Relaxed structures: NiAs

Films of NiAs with (11-20) faces were cut to different thicknesses. Each has the bulk's composition, and bare surfaces. The in-plane lattice was held at the bulk's, and all atoms relaxed.

The (11-20) surface of NiAs (P63/mmc), 3.6 Å film, relaxed in PBEsol (VASP):
8
Lattice="4.9512 0 0 0 6.2363 0 0 0 14.8006" pbc="T T F"
As 3.713 1.559 6.246
As 1.238 4.677 6.246
Ni 0 0 7.4
Ni 2.476 0 7.4
Ni 0 3.118 7.4
Ni 2.476 3.118 7.4
As 1.238 1.559 8.555
As 3.713 4.677 8.555

The (11-20) surface of NiAs (P63/mmc), 5.4 Å film, relaxed in PBEsol (VASP):
12
Lattice="4.9512 0 0 0 6.2363 0 0 0 16.6013" pbc="T T F"
As 3.713 1.113 6.487
As 1.238 5.124 6.487
Ni 0 3.118 6.756
Ni 2.476 3.118 6.756
Ni 0 0 8.301
Ni 2.476 0 8.301
As 1.238 1.973 8.301
As 3.713 4.263 8.301
Ni 0 3.118 9.845
Ni 2.476 3.118 9.845
As 3.713 1.113 10.114
As 1.238 5.124 10.114

The (11-20) surface of NiAs (P63/mmc), 7.2 Å film, relaxed in PBEsol (VASP):
16
Lattice="4.9512 0 0 0 6.2363 0 0 0 18.4019" pbc="T T F"
As 3.713 1.152 6.448
As 1.238 5.084 6.448
Ni 0 3.118 6.776
Ni 2.476 3.118 6.776
Ni 0 0 8.197
Ni 2.476 0 8.197
As 1.238 2.041 8.366
As 3.713 4.195 8.366
As 3.713 1.077 10.036
As 1.238 5.159 10.036
Ni 0 3.118 10.205
Ni 2.476 3.118 10.205
Ni 0 0 11.626
Ni 2.476 0 11.626
As 1.238 1.966 11.954
As 3.713 4.271 11.954
